Relaxed structures from a DFT study of interstitial W in GeO2 (P3121)

They can include metastable forms and reference structures, such as a clean host or a free molecule. Learned potentials proposed many of the starting structures, and made any amorphous part.

A periodic cell (Ge24O48W, charge +2), relaxed in r2SCAN:
73
Lattice="-4.9875 -8.6387 0 -9.9751 0 0 0 0 -11.3487" pbc="T T T"
Ge -8.648 -6.178 -11.339
Ge -13.723 -6.552 -11.237
O -9.645 -4.742 -11.116
O -7.607 -8.337 -11.046
O -4.164 -4.793 -10.999
O -6.612 -0.292 -10.791
Ge -10.195 -1.369 -10.633
O -6.335 -3.033 -10.089
O -11.03 -2.796 -9.845
O -13.622 -7.341 -9.707
O -8.872 -6.727 -9.646
Ge -5.158 -4.205 -9.571
Ge -10.257 -4.324 -9.5
Ge -8.024 -8.225 -9.256
Ge -7.543 -0.043 -9.307
O -5.987 -5.677 -9.108
O -11.375 -5.565 -8.893
O -8.661 -1.371 -8.933
O -3.884 -1.065 -8.861
O -6.642 -8.159 -8.173
O -9.066 -4.085 -8.183
O -4.096 -3.783 -8.247
O -11.551 -8.292 -7.927
Ge -11.003 -6.651 -7.552
Ge -5.906 -6.643 -7.632
Ge -8.554 -2.53 -7.554
Ge -3.564 -2.244 -7.568
O -9.305 -6.956 -7.165
O -6.847 -2.652 -7.14
O -1.9 -2.493 -7.072
O -4.302 -7.019 -7.032
O -6.813 -5.883 -6.306
O -9.357 -1.803 -6.158
O -11.767 -6.078 -6.064
O -4.387 -1.773 -6.074
Ge -8.48 -6.18 -5.814
Ge -6.08 -2.035 -5.674
Ge -13.444 -6.352 -5.622
Ge -11.033 -1.951 -5.623
O -9.194 -4.65 -5.316
O -4.143 -4.782 -5.16
O -6.736 -0.508 -5.11
O -1.578 -0.339 -5.09
O -8.82 -7.271 -4.459
O -6.332 -3.196 -4.354
O -11.25 -3.053 -4.253
O -13.7 -7.364 -4.195
Ge -5.439 -4.649 -3.985
Ge -7.698 -8.461 -3.866
Ge -10.163 -4.385 -3.864
Ge -7.776 -0.147 -3.743
O -6.487 -6.039 -3.627
O -11.202 -5.695 -3.269
O -8.876 -1.414 -3.204
O -3.685 -1.024 -2.963
O -9.118 -4.11 -2.463
O -11.761 -8.394 -2.328
O -4.81 -4.879 -2.274
O -7.024 -8.026 -2.235
Ge -8.398 -2.593 -1.963
Ge -11.099 -6.831 -1.929
Ge -6.106 -6.433 -1.897
O -6.622 -2.619 -1.746
Ge -3.267 -4.146 -1.445
O -9.535 -7.24 -1.181
W -3.148 -0.801 -1.139
O -4.803 -7.32 -1.046
O -1.829 -1.906 -1.015
O -12.27 -6.013 -0.808
O -7.118 -5.63 -0.677
O -4.551 -1.713 -0.443
O -8.588 -2.072 -0.264
Ge -6.432 -1.93 -0.12

A periodic cell (Ge24O48W, charge +6), relaxed in r2SCAN:
73
Lattice="-4.9875 -8.6387 0 -9.9751 0 0 0 0 -11.3487" pbc="T T T"
Ge -8.662 -6.231 -11.25
Ge -6.219 -1.841 -11.236
O -1.979 -0.345 -10.976
O -4.497 -4.561 -10.874
O -6.894 -0.298 -10.814
O -9.271 -4.632 -10.737
O -13.971 -7.106 -9.965
O -8.85 -7.256 -9.805
O -11.038 -2.63 -9.785
O -6.551 -2.98 -9.719
Ge -12.818 -8.3 -9.469
Ge -2.969 -0.092 -9.55
Ge -10.311 -4.294 -9.388
Ge -5.307 -4.41 -9.335
O -3.963 -1.342 -8.86
O -8.773 -1.164 -8.88
O -6.484 -5.622 -8.81
O -11.395 -5.437 -8.684
Ge -7.743 -2.599 -8.359
O -6.48 -8.59 -8.335
O -11.748 -8.184 -8.099
O -9.325 -3.426 -8.095
Ge -10.513 -1.675 -8.102
O -4.239 -4.015 -8.009
Ge -6.117 -6.89 -7.633
Ge -3.556 -2.454 -7.528
Ge -11.121 -6.685 -7.419
O -4.418 -7.056 -7.225
O -1.814 -2.535 -7.242
O -9.423 -6.928 -7.079
O -6.765 -2.76 -6.979
O -9.677 -1.253 -6.442
O -6.889 -6.58 -6.092
O -4.227 -1.89 -6.004
O -11.994 -6.273 -5.934
Ge -3.753 -6.436 -5.712
Ge -8.582 -6.425 -5.617
Ge -5.911 -2.067 -5.568
O -9.098 -4.791 -5.188
O -6.549 -0.462 -5.176
O -4.368 -4.963 -5.05
O -1.772 -0.375 -4.767
W -10.151 -1.108 -4.736
O -13.982 -7.925 -4.572
O -10.648 -2.764 -4.279
O -9.013 -7.408 -4.201
O -6.326 -3.09 -4.208
Ge -12.468 -8.634 -3.788
Ge -10.05 -4.434 -3.768
Ge -5.382 -4.485 -3.679
O -8.67 -1.364 -3.357
Ge -3.069 0 -3.441
O -6.504 -5.77 -3.249
O -11.331 -5.502 -3.245
O -3.995 -1.425 -3.082
O -11.82 -8.102 -2.295
O -4.389 -4.107 -2.26
O -9.131 -4.036 -2.318
O -6.831 -8.349 -2.216
Ge -6.249 -6.725 -1.784
Ge -11.167 -6.517 -1.797
Ge -8.605 -2.456 -1.83
Ge -3.801 -2.552 -1.714
O -4.525 -6.897 -1.453
O -9.513 -6.877 -1.307
O -2.096 -2.813 -1.275
O -6.951 -2.576 -1.301
O -9.543 -1.586 -0.632
O -12.031 -5.892 -0.391
O -6.984 -6.014 -0.347
O -4.518 -1.803 -0.255
Ge -3.78 -6.093 -0.084
Ge -1.226 -1.839 -0.122

A periodic cell (Ge54O108W, charge +4), relaxed in r2SCAN:
163
Lattice="7.4813 -4.3193 -11.3487 0 8.6387 -11.3487 7.4813 4.3193 11.3487" pbc="T T T"
O 5.952 4.853 -19.472
O 8.088 2.675 -17.556
Ge 9.156 4.822 -17.614
Ge 6.409 2.374 -16.99
O 5.753 3.951 -16.577
O 8.682 5.391 -15.932
O 6.222 1.351 -15.572
O 3.709 5.661 -15.617
Ge 4.736 4.305 -15.169
Ge 7.217 -0.023 -15.095
Ge 9.655 4.278 -14.967
O 11.228 7.191 -14.696
O 6.198 7.33 -14.731
O 8.672 2.885 -14.601
O 5.797 4.675 -13.799
O 8.196 0.286 -13.652
O 10.719 4.666 -13.646
Ge 6.366 6.259 -13.316
Ge 8.831 1.855 -13.174
Ge 11.387 6.251 -13.214
O 8.064 6.086 -12.857
O 5.527 1.704 -12.76
O 3.056 5.924 -12.831
O 5.543 6.973 -11.931
O 10.533 7.059 -11.891
O 8.016 2.675 -11.841
Ge 3.865 6.689 -11.471
Ge 8.844 6.847 -11.468
Ge 6.311 2.547 -11.434
Ge 11.341 2.494 -11.363
Ge 8.837 -1.934 -11.332
O 3.169 8.269 -11.088
O 8.123 8.393 -10.97
O 5.666 4.099 -10.938
O 10.738 4.094 -10.938
O 13.283 8.299 -10.875
O 8.262 -0.338 -10.804
O 3.69 5.779 -9.96
O 8.697 5.865 -9.999
O 8.735 -2.958 -9.888
O 11.164 1.49 -9.891
O 6.208 1.576 -9.941
O 13.703 5.701 -9.913
Ge 7.11 0.143 -9.589
Ge 2.28 8.588 -9.611
Ge 4.693 4.41 -9.487
Ge 9.776 4.561 -9.547
Ge 12.325 8.683 -9.451
Ge 7.316 8.638 -9.438
O 8.713 3.202 -9.081
O 5.977 -1.053 -9.011
O 3.655 3.077 -9.001
O 1.242 7.349 -8.937
O 6.18 7.417 -8.921
O 11.29 7.382 -8.896
O 3.57 8.95 -8.413
O 8.19 0.62 -8.13
O 5.756 4.734 -8.107
O 10.744 4.749 -8.093
O 8.374 9.033 -8.113
Ge 6.195 -2.13 -7.644
Ge 3.816 1.998 -7.614
Ge 8.709 2.318 -7.618
Ge 1.423 6.198 -7.608
Ge 6.381 6.284 -7.562
Ge 11.438 6.278 -7.53
O 7.961 -1.802 -7.208
O 5.501 1.757 -7.104
O 3.088 6.004 -7.079
O 8.064 6.036 -7.118
O 13.104 5.982 -7.05
O 5.732 10.182 -7.129
O 10.107 1.386 -6.828
W 9.066 -0.478 -6.603
O 10.428 -1.487 -6.344
O 12.846 2.594 -6.284
O 3.043 2.667 -6.173
O 7.884 2.818 -6.179
O 5.553 6.964 -6.152
O 5.543 -1.584 -6.127
O 10.577 6.903 -6.127
Ge 6.203 2.511 -5.682
Ge 3.906 6.643 -5.654
Ge 8.884 6.7 -5.691
Ge 3.864 -1.882 -5.63
Ge 11.29 2.257 -5.606
Ge 1.383 2.418 -5.646
O 10.532 3.791 -5.273
O 3.212 -0.323 -5.181
O 0.73 3.985 -5.173
O 5.593 4.06 -5.172
O 3.118 8.198 -5.178
O 8.231 8.26 -5.221
O 8.33 -0.126 -5.034
O 11.147 1.174 -4.252
O 6.113 1.422 -4.286
O 8.638 5.622 -4.311
O 6.18 9.947 -4.339
O 1.168 1.363 -4.248
O 3.639 5.72 -4.187
Ge 12.279 -0.116 -3.794
Ge 2.184 0.005 -3.782
Ge 9.659 4.294 -3.799
Ge 7.209 8.61 -3.822
Ge 7.114 0.141 -3.663
Ge 4.655 4.364 -3.698
O 13.65 2.941 -3.331
O 3.631 3.007 -3.262
O 6.146 7.294 -3.326
O 11.17 7.303 -3.336
O 8.642 11.614 -3.315
O 8.636 2.97 -3.238
O 10.765 4.654 -2.476
O 13.264 0.31 -2.4
O 3.239 0.351 -2.406
O 8.193 8.975 -2.407
O 8.179 0.404 -2.309
O 5.714 4.689 -2.335
Ge 3.805 1.92 -1.884
Ge 13.848 1.901 -1.912
Ge 11.336 6.236 -1.941
Ge 6.357 6.276 -1.897
Ge 8.855 10.531 -1.931
Ge 8.871 1.957 -1.814
O 0.55 1.677 -1.374
O 5.49 1.666 -1.361
O 8.027 6.012 -1.424
O 5.561 10.308 -1.367
O 10.528 1.672 -1.34
O 3.024 5.981 -1.323
O 3.034 2.623 -0.459
O 13.048 2.628 -0.512
O 10.527 6.924 -0.533
O 5.536 6.986 -0.497
O 8.085 11.239 -0.502
O 8.012 2.595 -0.399
Ge 11.386 2.411 0.021
Ge 6.313 2.471 -0.046
Ge 8.854 6.727 -0.036
Ge 6.415 11.033 0.001
O 5.759 4.055 0.428
O 10.715 3.976 0.452
O 8.23 8.299 0.452
O 8.65 5.682 1.378
O 6.085 1.375 1.493
O 11.267 1.382 1.454
Ge 4.77 4.489 1.82
Ge 9.702 4.358 1.85
Ge 7.231 8.645 1.86
O 3.841 3.044 2.301
O 8.685 3.01 2.361
O 6.174 7.335 2.369
Ge 4.724 1.616 2.824
O 5.762 4.712 3.251
O 10.707 4.737 3.253
O 8.254 8.972 3.275
Ge 8.96 1.978 3.762
Ge 6.384 6.279 3.762
O 10.634 1.752 4.251
O 8.023 6.043 4.312
O 8.122 2.633 5.174
Ge 6.445 2.359 5.625
O 5.704 3.896 6.067

A periodic cell (Ge54O108W, charge +2), relaxed in r2SCAN:
163
Lattice="7.4813 -4.3193 -11.3487 0 8.6387 -11.3487 7.4813 4.3193 11.3487" pbc="T T T"
O 5.928 4.824 -19.467
O 8.077 2.592 -17.501
Ge 9.306 4.965 -17.531
Ge 6.398 2.346 -16.972
O 5.746 3.926 -16.565
O 8.681 5.357 -15.832
O 3.742 5.691 -15.628
O 6.189 1.328 -15.549
Ge 4.753 4.331 -15.157
Ge 7.196 -0.038 -15.077
Ge 9.655 4.235 -14.905
O 6.365 7.29 -14.837
O 11.218 7.179 -14.647
O 8.68 2.837 -14.536
O 5.805 4.716 -13.791
O 8.185 0.252 -13.634
O 10.732 4.625 -13.588
Ge 6.432 6.305 -13.367
Ge 11.408 6.211 -13.19
Ge 8.855 1.798 -13.12
O 5.529 1.747 -12.782
O 3.072 5.935 -12.825
O 8.091 6.033 -12.816
O 5.562 7.028 -12.006
O 8.031 2.612 -11.786
O 10.575 7.009 -11.849
Ge 3.907 6.714 -11.485
Ge 6.313 2.534 -11.421
Ge 8.888 6.775 -11.426
Ge 8.76 -1.923 -11.272
O 3.183 8.268 -11.065
O 10.783 3.963 -10.89
O 5.686 4.098 -10.934
O 8.201 8.332 -10.935
O 13.289 8.284 -10.876
O 8.198 -0.321 -10.754
O 6.099 1.551 -9.959
O 3.729 5.788 -9.983
O 8.737 5.758 -9.987
O 8.684 -3.003 -9.876
O 13.728 5.702 -9.881
O 11.178 1.377 -9.849
Ge 2.326 8.618 -9.569
Ge 7.069 0.187 -9.507
Ge 4.699 4.404 -9.491
Ge 9.799 4.439 -9.522
Ge 12.319 8.672 -9.456
Ge 7.329 8.602 -9.436
O 5.979 -1.101 -9.026
O 3.629 3.094 -8.999
O 8.718 3.122 -9.025
O 6.228 7.332 -8.948
O 1.295 7.354 -8.912
O 11.295 7.358 -8.911
O 10.251 -0.521 -8.434
O 3.602 9.093 -8.424
O 5.731 4.706 -8.084
O 10.757 4.719 -8.07
O 8.375 9.003 -8.091
O 7.93 0.677 -7.979
Ge 6.276 -2.166 -7.662
Ge 3.779 2.016 -7.604
Ge 1.422 6.211 -7.573
Ge 8.649 2.272 -7.526
Ge 6.375 6.252 -7.55
Ge 11.424 6.262 -7.535
O 8.048 -1.947 -7.309
O 5.442 1.772 -7.071
O 8.055 6.01 -7.092
O 5.74 10.079 -7.108
O 3.092 6.023 -7.043
O 13.081 5.965 -7.031
W 9.31 -0.661 -6.877
O 10.106 1.469 -6.777
O 12.823 2.588 -6.255
O 10.379 -1.881 -6.166
O 5.578 -1.603 -6.165
O 2.939 2.664 -6.195
O 7.822 2.988 -6.178
O 10.556 6.93 -6.153
O 5.558 6.925 -6.129
Ge 3.903 -1.866 -5.656
Ge 1.281 2.376 -5.685
Ge 6.2 2.485 -5.652
Ge 8.875 6.707 -5.688
Ge 11.252 2.282 -5.579
Ge 3.909 6.636 -5.606
O 8.415 -0.069 -5.314
O 3.243 -0.315 -5.172
O 0.674 3.948 -5.171
O 10.58 3.853 -5.207
O 8.212 8.267 -5.224
O 5.505 3.999 -5.127
O 3.191 8.198 -5.074
O 1.127 1.319 -4.276
O 6.189 1.35 -4.307
O 8.655 5.67 -4.275
O 6.189 9.95 -4.288
O 11.171 1.215 -4.195
O 3.622 5.695 -4.148
Ge 7.327 0.064 -3.905
Ge 12.252 -0.125 -3.781
Ge 2.181 -0.003 -3.792
Ge 9.656 4.324 -3.766
Ge 7.215 8.603 -3.803
Ge 4.611 4.325 -3.643
O 13.634 2.922 -3.32
O 6.157 7.282 -3.306
O 11.157 7.352 -3.31
O 8.654 11.594 -3.321
O 3.563 3.006 -3.16
O 8.625 2.998 -3.246
O 13.271 0.282 -2.4
O 3.17 0.354 -2.374
O 8.243 0.37 -2.429
O 10.745 4.69 -2.428
O 8.232 8.958 -2.405
O 5.724 4.658 -2.319
Ge 8.816 1.932 -1.851
Ge 13.816 1.884 -1.902
Ge 6.369 6.244 -1.889
Ge 11.329 6.273 -1.924
Ge 8.872 10.525 -1.928
Ge 3.76 1.898 -1.796
O 8.048 5.998 -1.425
O 5.442 1.64 -1.323
O 0.514 1.691 -1.34
O 10.472 1.67 -1.339
O 3.05 5.908 -1.292
O 5.584 10.27 -1.342
O 7.948 2.604 -0.452
O 12.995 2.618 -0.522
O 5.567 6.939 -0.483
O 10.522 6.936 -0.5
O 8.093 11.226 -0.503
O 2.985 2.582 -0.35
Ge 6.267 2.446 0.001
Ge 11.335 2.393 0.019
Ge 8.844 6.715 -0.019
Ge 6.431 11.016 0.019
Ge 3.917 6.67 0.058
O 10.674 3.959 0.468
O 8.203 8.277 0.472
O 5.521 3.924 0.558
O 11.241 1.351 1.444
O 8.624 5.667 1.389
O 6.16 1.302 1.468
Ge 9.671 4.343 1.872
Ge 7.225 8.623 1.9
Ge 4.456 4.173 2.031
O 8.662 2.99 2.381
O 6.137 7.33 2.381
Ge 4.76 1.814 2.815
O 5.586 4.646 3.332
O 10.68 4.748 3.261
O 8.279 8.973 3.282
Ge 6.255 6.213 3.741
Ge 8.927 1.958 3.791
O 10.611 1.763 4.261
O 7.913 5.99 4.286
O 8.089 2.633 5.193
Ge 6.405 2.315 5.623
O 5.635 3.844 6.066

A periodic cell (Ge54O108W, charge +6), relaxed in r2SCAN:
163
Lattice="7.4813 -4.3193 -11.3487 0 8.6387 -11.3487 7.4813 4.3193 11.3487" pbc="T T T"
O 5.754 5.124 -19.511
O 8.201 5.886 -18.328
O 8.115 2.559 -17.45
Ge 6.425 2.334 -17.047
O 5.827 3.923 -16.532
O 8.779 5.57 -15.612
O 4.296 5.905 -15.626
Ge 7.298 -0.056 -15.206
Ge 4.89 4.214 -15.102
Ge 9.783 4.195 -15.093
O 6.33 7.239 -14.719
O 11.172 7.262 -14.65
O 8.656 2.936 -14.615
O 8.2 0.298 -13.727
O 5.864 4.623 -13.693
O 10.745 4.621 -13.676
Ge 8.84 1.865 -13.223
Ge 11.374 6.203 -13.245
Ge 6.413 6.171 -13.115
O 5.476 1.79 -12.852
O 3.045 6.002 -12.809
O 8.103 6.136 -12.765
O 5.466 7.048 -11.943
O 7.999 2.557 -11.816
O 10.612 6.93 -11.812
Ge 6.284 2.495 -11.464
Ge 8.794 -1.892 -11.355
Ge 3.814 6.702 -11.388
Ge 11.319 2.355 -11.344
Ge 8.942 6.735 -11.3
O 8.144 -0.359 -10.864
O 10.648 3.909 -10.871
O 5.675 4.055 -10.923
O 3.131 8.274 -10.892
O 8.293 8.3 -10.832
O 13.302 8.319 -10.832
O 6.049 1.425 -10.029
O 11.102 1.304 -9.933
O 8.667 5.644 -9.948
O 3.659 5.697 -9.945
O 13.617 5.697 -9.918
O 8.546 -2.979 -9.778
Ge 7.249 0.297 -9.503
Ge 4.702 4.35 -9.469
Ge 12.256 8.637 -9.486
Ge 9.712 4.316 -9.439
Ge 2.346 8.552 -9.362
Ge 7.274 8.623 -9.417
O 3.68 2.952 -9.019
O 6.234 7.28 -8.957
O 6.285 -1.209 -8.904
O 11.11 7.519 -8.861
O 8.651 3.044 -8.811
O 1.123 7.436 -8.813
Ge 7.32 -2.676 -8.431
O 8.281 0.396 -8.106
O 5.723 4.635 -8.066
O 10.816 4.738 -8.126
O 8.359 8.987 -8.062
O 3.387 8.993 -8.046
Ge 3.949 1.824 -7.719
Ge 6.421 6.19 -7.578
Ge 11.363 6.292 -7.553
Ge 8.956 1.928 -7.484
Ge 1.41 6.204 -7.529
O 5.605 1.529 -7.211
O 13.084 6.202 -7.193
O 8.095 5.933 -7.098
O 3.108 6 -7.136
O 10.61 1.635 -7.031
O 5.394 -1.318 -6.465
O 3.093 2.164 -6.228
O 13.102 2.622 -6.158
O 10.798 -1.778 -6.148
O 5.612 6.816 -6.138
O 10.557 6.908 -6.121
O 8.04 2.347 -6.009
Ge 6.327 2.178 -5.738
Ge 1.385 2.298 -5.737
Ge 3.928 6.615 -5.684
Ge 8.865 6.649 -5.676
Ge 9.168 -2.069 -5.639
Ge 11.448 2.342 -5.632
O 8.476 -0.486 -5.212
O 0.912 3.905 -5.214
O 10.698 3.879 -5.22
O 3.299 8.173 -5.156
O 8.23 8.213 -5.19
O 5.669 3.625 -5.08
W 4.905 -1.13 -4.772
O 3.369 -0.274 -4.821
O 6.085 0.693 -4.585
O 13.669 5.537 -4.362
O 3.669 5.499 -4.338
O 8.658 5.591 -4.271
O 6.233 9.925 -4.27
O 11.261 1.274 -4.239
Ge 7.57 -0.073 -3.798
Ge 12.28 -0.098 -3.802
Ge 9.706 4.264 -3.818
Ge 7.203 8.537 -3.791
Ge 4.682 4.216 -3.72
Ge 2.039 0.082 -3.511
O 13.745 2.906 -3.4
O 8.724 2.892 -3.269
O 6.151 7.224 -3.292
O 11.102 7.437 -3.31
O 8.652 11.564 -3.259
O 3.618 2.906 -3.185
O 13.251 0.3 -2.364
O 5.735 4.6 -2.37
O 10.733 4.686 -2.438
O 8.228 8.9 -2.382
O 8.194 0.383 -2.271
O 3.227 0.339 -2.244
Ge 13.892 1.882 -1.992
Ge 6.328 6.187 -1.872
Ge 11.258 6.287 -1.942
Ge 8.807 10.46 -1.859
Ge 8.886 1.959 -1.795
Ge 3.866 1.924 -1.745
O 5.553 1.674 -1.352
O 3.023 5.931 -1.381
O 5.583 10.35 -1.431
O 10.525 1.533 -1.271
O 0.571 1.589 -1.35
O 7.993 5.931 -1.337
O 13.112 2.664 -0.587
O 5.51 6.902 -0.482
O 10.475 6.994 -0.535
O 8.058 11.222 -0.452
O 8.054 2.646 -0.416
O 3.022 2.527 -0.3
Ge 11.438 2.508 -0.155
Ge 8.807 6.765 -0.02
Ge 6.37 11 -0.009
Ge 6.372 2.378 0.063
O 10.661 4.009 0.284
O 5.707 3.943 0.486
O 8.164 8.318 0.473
O 6.2 1.298 1.446
O 11.533 1.702 1.535
O 8.777 5.753 1.467
Ge 9.639 4.274 1.695
Ge 4.705 4.329 1.893
Ge 7.164 8.654 1.895
O 3.718 2.949 2.396
O 8.678 2.997 2.364
O 6.165 7.294 2.367
O 11.102 4.398 2.941
Ge 12.003 2.672 3.201
O 5.732 4.662 3.287
O 8.233 9.001 3.261
Ge 4.123 1.906 3.751
Ge 8.941 1.926 3.77
Ge 6.37 6.227 3.758
O 10.704 1.868 4.088
O 5.788 1.669 4.227
O 8.056 5.94 4.216
O 8.227 2.583 5.231
Ge 6.529 2.34 5.697
O 5.866 3.899 6.179
O 8.582 5.628 7.072

A periodic cell (Ge54O108W, charge +3, atomic moments summing to 0.9 μB), relaxed in r2SCAN:
163
Lattice="7.4813 -4.3193 -11.3487 0 8.6387 -11.3487 7.4813 4.3193 11.3487" pbc="T T T"
O 5.852 4.666 -19.425
O 8.131 5.953 -18.392
O 7.986 2.628 -17.587
Ge 6.298 2.402 -17.153
O 5.687 3.95 -16.597
O 3.68 5.647 -15.644
O 8.683 5.51 -15.54
Ge 7.118 -0.022 -15.342
Ge 4.695 4.286 -15.175
Ge 9.624 4.074 -15.139
O 8.532 2.732 -14.767
O 6.156 7.264 -14.662
O 7.88 0.234 -13.764
O 5.74 4.609 -13.783
O 10.587 4.22 -13.676
Ge 8.648 1.748 -13.303
Ge 6.35 6.177 -13.289
O 5.478 1.687 -12.78
O 3.126 6.012 -12.771
O 8.047 5.997 -12.798
O 13.054 6.742 -12.766
W 11.708 8.036 -12.667
O 7.967 2.561 -11.895
O 5.615 6.848 -11.829
O 10.385 7.18 -11.821
Ge 11.066 1.961 -11.376
Ge 6.297 2.352 -11.366
Ge 8.674 6.737 -11.351
Ge 3.933 6.68 -11.338
O 10.661 3.664 -10.962
O 8.238 -0.405 -10.894
O 5.719 3.932 -10.869
O 12.988 8.346 -10.92
O 3.358 8.266 -10.838
O 8.126 8.302 -10.826
O 13.645 5.701 -10.06
O 8.7 -3.065 -9.974
O 6.13 1.253 -9.991
O 3.667 5.619 -9.953
O 8.736 5.626 -10.011
O 11.043 1.072 -9.894
Ge 9.701 4.235 -9.555
Ge 7.219 -0.035 -9.496
Ge 4.708 4.288 -9.463
Ge 2.305 8.601 -9.46
Ge 7.166 8.661 -9.372
Ge 12.141 8.782 -9.324
O 6.248 -1.415 -8.994
O 3.686 2.933 -9.007
O 8.609 2.964 -9.048
O 1.207 7.281 -9.026
O 11.082 7.432 -8.988
O 6.158 7.296 -8.928
O 10.77 4.694 -8.232
O 8.229 0.328 -8.093
O 5.735 4.641 -8.072
O 3.272 8.894 -8.007
O 8.253 9.001 -8.028
Ge 3.893 1.867 -7.614
Ge 8.832 1.91 -7.64
Ge 1.361 6.233 -7.605
Ge 11.266 6.281 -7.641
Ge 6.474 -2.392 -7.541
Ge 6.341 6.202 -7.548
O 10.542 1.804 -7.244
O 12.969 6.105 -7.249
O 5.561 1.574 -7.126
O 3.015 5.912 -7.102
O 8.023 5.99 -7.072
O 13.02 2.764 -6.309
O 5.605 -1.721 -6.164
O 3.077 2.565 -6.211
O 8.048 2.571 -6.206
O 10.479 6.923 -6.202
O 5.519 6.869 -6.134
O 10.624 -1.846 -6.02
Ge 11.325 2.591 -5.884
Ge 3.92 -1.945 -5.698
Ge 6.375 2.29 -5.733
Ge 1.396 2.373 -5.739
Ge 3.833 6.606 -5.701
Ge 8.824 6.668 -5.656
Ge 8.924 -2.071 -5.585
O 5.691 3.85 -5.289
O 0.807 3.967 -5.26
O 10.619 4.091 -5.316
O 3.291 -0.369 -5.228
O 3.16 8.154 -5.208
O 8.315 -0.482 -5.141
O 8.21 8.239 -5.135
O 11.146 1.517 -4.479
O 13.508 5.566 -4.492
O 1.194 1.315 -4.335
O 6.245 1.277 -4.291
O 3.685 5.57 -4.273
O 8.6 5.626 -4.235
O 6.203 10.019 -4.221
Ge 12.207 0.228 -4.041
Ge 4.696 4.188 -3.879
Ge 7.242 -0.083 -3.802
Ge 2.259 0.003 -3.845
Ge 9.69 4.301 -3.819
Ge 7.241 8.677 -3.741
O 13.622 2.893 -3.519
O 3.678 2.876 -3.32
O 8.785 2.874 -3.31
O 11.106 7.293 -3.343
O 8.68 11.641 -3.329
O 11.213 -0.932 -3.114
O 6.087 7.466 -3.12
O 5.799 4.559 -2.533
O 3.212 0.308 -2.384
O 8.255 0.261 -2.377
O 12.972 0.656 -2.392
O 10.725 4.644 -2.432
O 8.17 9.095 -2.297
Ge 6.318 6.118 -1.973
Ge 8.856 1.832 -1.899
Ge 3.894 1.852 -1.895
Ge 13.866 2.179 -1.938
Ge 11.298 6.242 -1.936
Ge 8.957 10.627 -1.92
O 5.572 1.632 -1.406
O 0.476 1.672 -1.375
O 2.78 5.585 -1.41
O 7.936 5.954 -1.356
Ge 4.577 8.763 -1.357
O 10.538 1.414 -1.261
O 5.172 6.76 -0.731
O 12.957 2.831 -0.571
O 10.453 6.945 -0.554
O 3.069 2.561 -0.5
O 8.064 2.561 -0.507
O 8.226 11.409 -0.468
Ge 1.4 2.343 -0.002
Ge 6.379 2.339 -0.004
Ge 11.333 2.488 0.001
Ge 8.804 6.714 -0.013
Ge 6.595 11.206 0.085
O 10.531 3.985 0.368
O 8.127 8.288 0.402
O 5.715 3.906 0.484
O 8.611 5.693 1.415
O 6.159 1.364 1.453
O 11.186 1.495 1.453
Ge 7.179 8.651 1.843
Ge 4.738 4.162 1.943
Ge 9.632 4.336 1.872
O 6.129 7.301 2.25
O 8.632 2.981 2.38
O 3.703 2.853 2.477
O 10.73 4.629 3.216
O 5.726 4.689 3.299
O 8.154 9.004 3.252
Ge 6.363 6.284 3.687
Ge 8.904 1.934 3.78
Ge 3.912 1.803 3.88
O 10.591 1.679 4.232
O 8.021 6.031 4.21
O 5.616 1.663 4.313
O 8.116 2.61 5.213
Ge 6.445 2.378 5.694
O 5.876 4.012 6.134
